Relaxed structures: Ni3GeSe4

Films of Ni3GeSe4 with (100) faces were cut to different thicknesses. Each has the bulk's composition, and bare surfaces. Indices refer to the conventional cell of the ordered crystal (I-42m). The in-plane lattice was held at the bulk's, and all atoms relaxed.

Ni3GeSe4 (I-42m), relaxed in PBEsol:
{"group": "I-42m", "cell": {"a": 5.374, "c": 10.733}, "sites": [["Ge", "2b", 0, 0, 0.5], ["Ni", "2a", 0, 0, 0], ["Ni", "4d", 0, 0.5, 0.25], ["Se", "8i", 0.234, 0.234, 0.8668]]}

The (100) surface of Ni3GeSe4 (I-42m), 5.4 Å film, relaxed in r2SCAN:
16
Lattice="5.4004 0 0 0 10.8122 0 0 0 18.2021" pbc="T T F"
Se 1.003 4.71 6.287
Se 4.398 6.102 6.287
Ni 2.7 5.406 7.807
Se 3.752 3.298 8.207
Ni 0.79 3.535 8.178
Ni 4.61 7.277 8.178
Se 1.648 7.515 8.207
Ge 2.7 0 8.901
Ge 0 5.406 9.302
Ni 3.49 1.871 10.024
Se 1.052 2.109 9.995
Se 4.348 8.704 9.995
Ni 1.91 8.941 10.024
Ni 0 0 10.395
Se 3.703 0.696 11.915
Se 1.697 10.117 11.915

The (100) surface of Ni3GeSe4 (I-42m), 5.4 Å film, relaxed in PBEsol:
16
Lattice="5.3737 0 0 0 10.7339 0 0 0 18.2021" pbc="T T F"
Se 1.022 4.694 6.3
Se 4.352 6.039 6.3
Ni 2.687 5.367 7.832
Se 3.749 3.264 8.222
Ni 0.834 3.498 8.165
Ni 4.54 7.236 8.165
Se 1.624 7.47 8.222
Ge 2.687 0 8.942
Ge 0 5.367 9.26
Ni 3.521 1.869 10.038
Se 1.062 2.103 9.98
Se 4.311 8.631 9.98
Ni 1.853 8.864 10.038
Ni 0 0 10.37
Se 3.709 0.672 11.902
Se 1.665 10.061 11.902

The (100) surface of Ni3GeSe4 (I-42m), 8.1 Å film, relaxed in r2SCAN:
24
Lattice="5.4004 0 0 0 10.8122 0 0 0 20.8894" pbc="T T F"
Se 0.981 4.614 6.576
Se 4.42 6.199 6.576
Ge 2.7 0 7.64
Ni 2.7 5.406 7.874
Ni 1.088 3.578 8.573
Ni 4.313 7.235 8.573
Se 4.041 3.862 9.024
Se 1.36 6.95 9.024
Se 1.339 1.344 9.169
Se 4.061 9.468 9.169
Ni 0 0 10.445
Ni 2.7 2.711 10.445
Ge 0 5.406 10.445
Ni 2.7 8.102 10.445
Se 4.061 1.344 11.721
Se 1.339 9.468 11.721
Se 1.36 3.862 11.865
Se 4.041 6.95 11.865
Ni 4.313 3.578 12.317
Ni 1.088 7.235 12.317
Ni 2.7 5.406 13.016
Ge 2.7 0 13.249
Se 4.42 4.614 14.313
Se 0.981 6.199 14.313

The (100) surface of Ni3GeSe4 (I-42m), 8.1 Å film, relaxed in PBEsol:
24
Lattice="5.3737 0 0 0 10.7339 0 0 0 20.8894" pbc="T T F"
Se 0.965 4.578 6.648
Se 4.408 6.156 6.648
Ge 2.687 0 7.666
Ni 2.687 5.367 7.923
Ni 1.067 3.573 8.658
Ni 4.307 7.161 8.658
Se 4.018 3.806 9.01
Se 1.355 6.928 9.01
Se 1.323 1.34 9.199
Se 4.051 9.394 9.199
Ni 0 0 10.445
Ni 2.687 2.693 10.445
Ge 0 5.367 10.445
Ni 2.687 8.041 10.445
Se 4.051 1.34 11.69
Se 1.323 9.394 11.69
Se 1.355 3.806 11.879
Se 4.018 6.928 11.879
Ni 4.307 3.573 12.231
Ni 1.067 7.161 12.231
Ni 2.687 5.367 12.966
Ge 2.687 0 13.224
Se 4.408 4.578 14.242
Se 0.965 6.156 14.242

The (100) surface of Ni3GeSe4 (I-42m), 10.7 Å film, relaxed in r2SCAN:
32
Lattice="5.4004 0 0 0 10.8122 0 0 0 23.5766" pbc="T T F"
Se 0.977 4.612 6.602
Se 4.423 6.201 6.602
Ge 2.7 0 7.607
Ni 2.7 5.406 7.892
Ni 1.04 3.591 8.614
Ni 4.361 7.221 8.614
Se 1.305 1.325 9.125
Se 4.002 3.853 9.062
Se 1.398 6.959 9.062
Se 4.096 9.487 9.125
Ni 0 0 10.444
Ni 2.617 2.674 10.425
Ge 0 5.406 10.384
Ni 2.783 8.138 10.425
Se 4.101 1.429 11.683
Se 1.299 9.383 11.683
Se 1.401 3.977 11.893
Se 4 6.835 11.893
Ni 2.7 5.406 13.132
Ge 2.7 0 13.192
Ni 5.317 2.732 13.152
Ni 0.083 8.08 13.152
Se 1.302 1.553 14.515
Se 4.005 4.081 14.452
Se 1.395 6.731 14.452
Se 4.098 9.26 14.515
Ni 3.74 1.815 14.963
Ni 1.66 8.997 14.963
Ni 0 0 15.685
Ge 0 5.406 15.969
Se 3.678 0.794 16.974
Se 1.723 10.018 16.974

The (100) surface of Ni3GeSe4 (I-42m), 10.7 Å film, relaxed in PBEsol:
32
Lattice="5.3737 0 0 0 10.7339 0 0 0 23.5766" pbc="T T F"
Se 0.958 4.57 6.728
Se 4.415 6.164 6.728
Ge 2.687 0 7.67
Ni 2.687 5.367 7.981
Ni 1.03 3.577 8.748
Ni 4.344 7.156 8.748
Se 3.914 3.684 9.011
Se 1.46 7.05 9.011
Se 1.252 1.294 9.178
Se 4.122 9.44 9.178
Ge 0 5.367 10.193
Ni 0 0 10.54
Ni 2.588 2.599 10.483
Ni 2.786 8.135 10.483
Se 4.047 1.394 11.741
Se 1.327 9.34 11.741
Se 1.36 3.973 11.835
Se 4.013 6.761 11.835
Ni 2.687 5.367 13.036
Ni 5.275 2.768 13.094
Ni 0.099 7.966 13.094
Ge 2.687 0 13.383
Se 3.939 4.073 14.399
Se 1.435 6.661 14.399
Se 1.227 1.683 14.566
Se 4.147 9.051 14.566
Ni 3.717 1.789 14.829
Ni 1.657 8.944 14.829
Ni 0 0 15.595
Ge 0 5.367 15.906
Se 3.645 0.797 16.849
Se 1.729 9.937 16.849

The (100) surface of Ni3GeSe4 (I-42m), 13.4 Å film, relaxed in r2SCAN:
40
Lattice="5.4004 0 0 0 10.8122 0 0 0 26.2638" pbc="T T F"
Se 0.961 4.602 6.641
Se 4.44 6.211 6.641
Ge 2.7 0 7.628
Ni 2.7 5.406 7.903
Ni 1.027 3.608 8.666
Ni 4.374 7.204 8.666
Se 3.93 3.762 9.017
Se 1.471 7.051 9.017
Se 1.27 1.307 9.123
Se 4.13 9.505 9.123
Ge 0 5.406 10.226
Ni 2.558 2.663 10.449
Ni 2.842 8.149 10.449
Ni 0 0 10.514
Se 4.088 1.453 11.715
Se 1.313 9.359 11.715
Se 1.381 4.029 11.865
Se 4.019 6.783 11.865
Ge 2.7 0 13.132
Ni 0 2.732 13.132
Ni 2.7 5.406 13.132
Ni 0 8.08 13.132
Se 4.019 4.029 14.399
Se 1.381 6.783 14.399
Se 1.313 1.453 14.549
Se 4.088 9.359 14.549
Ni 0 0 15.75
Ni 2.842 2.663 15.814
Ni 2.558 8.149 15.814
Ge 0 5.406 16.038
Se 4.13 1.307 17.141
Se 1.27 9.505 17.141
Se 1.471 3.762 17.247
Se 3.93 7.051 17.247
Ni 4.374 3.608 17.598
Ni 1.027 7.204 17.598
Ni 2.7 5.406 18.361
Ge 2.7 0 18.636
Se 4.44 4.602 19.623
Se 0.961 6.211 19.623

The (100) surface of Ni3GeSe4 (I-42m), 13.4 Å film, relaxed in PBEsol:
40
Lattice="5.3737 0 0 0 10.7339 0 0 0 26.2638" pbc="T T F"
Se 0.956 4.567 6.716
Se 4.417 6.167 6.716
Ge 2.687 0 7.684
Ni 2.687 5.367 7.967
Ni 1.01 3.571 8.731
Ni 4.364 7.162 8.731
Se 3.905 3.678 8.994
Se 1.469 7.056 8.994
Se 1.243 1.292 9.18
Se 4.131 9.442 9.18
Ge 0 5.367 10.189
Ni 2.552 2.64 10.473
Ni 2.821 8.094 10.473
Ni 0 0 10.574
Se 4.079 1.471 11.721
Se 1.295 9.262 11.721
Se 1.38 4.007 11.867
Se 3.993 6.727 11.867
Ge 2.687 0 13.132
Ni 0 2.731 13.132
Ni 2.687 5.367 13.132
Ni 0 8.002 13.132
Se 3.993 4.007 14.397
Se 1.38 6.727 14.397
Se 1.295 1.471 14.543
Se 4.079 9.262 14.543
Ni 0 0 15.69
Ni 2.821 2.64 15.791
Ni 2.552 8.094 15.791
Ge 0 5.367 16.074
Se 4.131 1.292 17.084
Se 1.243 9.442 17.084
Se 1.469 3.678 17.27
Se 3.905 7.056 17.27
Ni 4.364 3.571 17.533
Ni 1.01 7.162 17.533
Ni 2.687 5.367 18.297
Ge 2.687 0 18.58
Se 4.417 4.567 19.548
Se 0.956 6.167 19.548
